Relaxed structures: Zr5In

In Zr5In, one Zr atom in 30 (next to 2 In and 10 Zr) was replaced by Mo or Hf. All runs used one cell of 36 atoms, in which the atoms and the lattice relaxed.

Zr5In (P-62m), relaxed in r2SCAN:
{"group": "P-62m", "cell": {"a": 5.547, "c": 5.183}, "sites": [["In", "1a", 0, 0, 0], ["Zr", "2c", "1/3", "2/3", 0], ["Zr", "3g", 0, 0.3227, 0.5]]}

Zr5In (P-62m), relaxed in HSE06:
{"group": "P-62m", "cell": {"a": 5.556, "c": 5.161}, "sites": [["In", "1a", 0, 0, 0], ["Zr", "2c", "1/3", "2/3", 0], ["Zr", "3g", 0, 0.3223, 0.5]]}

Mo substituting for Zr (next to 2 In and 10 Zr) in Zr5In (P-62m), 1 in 30, relaxed in r2SCAN:
{"group": "Amm2", "cell": {"a": 10.323, "b": 9.651, "c": 16.454}, "sites": [["In", "4c", 0.25, 0, 0.6669], ["In", "4c", 0.2501, 0, 0.33], ["In", "4c", 0.2514, 0, 0.9998], ["Mo", "2b", 0.5, 0, 0.1248], ["Zr", "2a", 0, 0, 0.1076], ["Zr", "2a", 0, 0, 0.4395], ["Zr", "2a", 0, 0, 0.7752], ["Zr", "2b", 0.5, 0, 0.4389], ["Zr", "2b", 0.5, 0, 0.7762], ["Zr", "4d", 0, 0.1598, 0.9454], ["Zr", "4d", 0, 0.162, 0.6145], ["Zr", "4d", 0, 0.1629, 0.2798], ["Zr", "4e", 0.5, 0.1547, 0.6102], ["Zr", "4e", 0.5, 0.1599, 0.2748], ["Zr", "4e", 0.5, 0.1631, 0.9631], ["Zr", "8f", 0.2481, 0.1619, 0.4979], ["Zr", "8f", 0.2539, 0.1669, 0.833], ["Zr", "8f", 0.2579, 0.1651, 0.1613]]}

Mo substituting for Zr (next to 2 In and 10 Zr) in Zr5In (P-62m), 1 in 30, relaxed in PBEsol:
{"group": "Amm2", "cell": {"a": 10.246, "b": 9.486, "c": 16.212}, "sites": [["In", "4c", 0.2499, 0, 0.3299], ["In", "4c", 0.25, 0, 0.667], ["In", "4c", 0.2516, 0, 0.9999], ["Mo", "2b", 0.5, 0, 0.1234], ["Zr", "2a", 0, 0, 0.1087], ["Zr", "2a", 0, 0, 0.4403], ["Zr", "2a", 0, 0, 0.7757], ["Zr", "2b", 0.5, 0, 0.4392], ["Zr", "2b", 0.5, 0, 0.777], ["Zr", "4d", 0, 0.1607, 0.9453], ["Zr", "4d", 0, 0.1632, 0.6142], ["Zr", "4d", 0, 0.1644, 0.2799], ["Zr", "4e", 0.5, 0.1567, 0.6107], ["Zr", "4e", 0.5, 0.1601, 0.2737], ["Zr", "4e", 0.5, 0.1631, 0.9614], ["Zr", "8f", 0.2487, 0.1619, 0.498], ["Zr", "8f", 0.2539, 0.167, 0.8333], ["Zr", "8f", 0.2568, 0.1653, 0.1616]]}

Mo substituting for Zr (next to 2 In and 10 Zr) in Zr5In (P-62m), 1 in 30, relaxed in HSE06:
{"group": "Amm2", "cell": {"a": 10.284, "b": 9.673, "c": 16.459}, "sites": [["In", "4c", 0.2499, 0, 0.6667], ["In", "4c", 0.2504, 0, 0.3302], ["In", "4c", 0.2516, 0, 0.0001], ["Mo", "2b", 0.5, 0, 0.1266], ["Zr", "2a", 0, 0, 0.1069], ["Zr", "2a", 0, 0, 0.439], ["Zr", "2a", 0, 0, 0.7748], ["Zr", "2b", 0.5, 0, 0.4389], ["Zr", "2b", 0.5, 0, 0.7757], ["Zr", "4d", 0, 0.1595, 0.9453], ["Zr", "4d", 0, 0.1613, 0.614], ["Zr", "4d", 0, 0.1623, 0.2794], ["Zr", "4e", 0.5, 0.1537, 0.6096], ["Zr", "4e", 0.5, 0.1602, 0.2752], ["Zr", "4e", 0.5, 0.1638, 0.9641], ["Zr", "8f", 0.2479, 0.1619, 0.4979], ["Zr", "8f", 0.2539, 0.167, 0.833], ["Zr", "8f", 0.2586, 0.1653, 0.1613]]}

Hf substituting for Zr (next to 2 In and 10 Zr) in Zr5In (P-62m), 1 in 30, relaxed in r2SCAN:
{"group": "Amm2", "cell": {"a": 10.359, "b": 9.609, "c": 16.627}, "sites": [["Hf", "2b", 0.5, 0, 0.1085], ["In", "4c", 0.25, 0, 0.3332], ["In", "4c", 0.2501, 0, 0.6667], ["In", "4c", 0.2505, 0, 0.0002], ["Zr", "2a", 0, 0, 0.1077], ["Zr", "2a", 0, 0, 0.4409], ["Zr", "2a", 0, 0, 0.7743], ["Zr", "2b", 0.5, 0, 0.4406], ["Zr", "2b", 0.5, 0, 0.7745], ["Zr", "4d", 0, 0.1611, 0.9463], ["Zr", "4d", 0, 0.1614, 0.613], ["Zr", "4d", 0, 0.1616, 0.2797], ["Zr", "4e", 0.5, 0.1607, 0.2789], ["Zr", "4e", 0.5, 0.1615, 0.6127], ["Zr", "4e", 0.5, 0.1617, 0.9473], ["Zr", "8f", 0.2499, 0.1663, 0.4998], ["Zr", "8f", 0.2503, 0.1666, 0.8333], ["Zr", "8f", 0.2508, 0.1662, 0.1663]]}

Hf substituting for Zr (next to 2 In and 10 Zr) in Zr5In (P-62m), 1 in 30, relaxed in PBEsol:
{"group": "Amm2", "cell": {"a": 10.285, "b": 9.453, "c": 16.356}, "sites": [["Hf", "2a", 0, 0, 0.8908], ["In", "4c", 0.2497, 0, 0.9999], ["In", "4c", 0.2499, 0, 0.3333], ["In", "4c", 0.2501, 0, 0.6669], ["Zr", "2a", 0, 0, 0.2248], ["Zr", "2a", 0, 0, 0.5587], ["Zr", "2b", 0.5, 0, 0.2251], ["Zr", "2b", 0.5, 0, 0.5585], ["Zr", "2b", 0.5, 0, 0.8917], ["Zr", "4d", 0, 0.1618, 0.7213], ["Zr", "4d", 0, 0.1623, 0.3876], ["Zr", "4d", 0, 0.1625, 0.053], ["Zr", "4e", 0.5, 0.1622, 0.054], ["Zr", "4e", 0.5, 0.1624, 0.3873], ["Zr", "4e", 0.5, 0.1625, 0.7206], ["Zr", "8f", 0.2492, 0.1663, 0.8337], ["Zr", "8f", 0.2497, 0.1666, 0.1667], ["Zr", "8f", 0.25, 0.1663, 0.5002]]}

Hf substituting for Zr (next to 2 In and 10 Zr) in Zr5In (P-62m), 1 in 30, relaxed in HSE06:
{"group": "Amm2", "cell": {"a": 10.316, "b": 9.625, "c": 16.655}, "sites": [["Hf", "2b", 0.5, 0, 0.1083], ["In", "4c", 0.2499, 0, 0.3332], ["In", "4c", 0.2501, 0, 0.6667], ["In", "4c", 0.2503, 0, 0.0002], ["Zr", "2a", 0, 0, 0.1076], ["Zr", "2a", 0, 0, 0.4408], ["Zr", "2a", 0, 0, 0.7742], ["Zr", "2b", 0.5, 0, 0.4406], ["Zr", "2b", 0.5, 0, 0.7743], ["Zr", "4d", 0, 0.161, 0.9463], ["Zr", "4d", 0, 0.1612, 0.613], ["Zr", "4d", 0, 0.1614, 0.2797], ["Zr", "4e", 0.5, 0.1608, 0.2792], ["Zr", "4e", 0.5, 0.1611, 0.6127], ["Zr", "4e", 0.5, 0.1615, 0.9471], ["Zr", "8f", 0.2499, 0.1664, 0.4998], ["Zr", "8f", 0.2502, 0.1666, 0.8333], ["Zr", "8f", 0.2506, 0.1664, 0.1664]]}
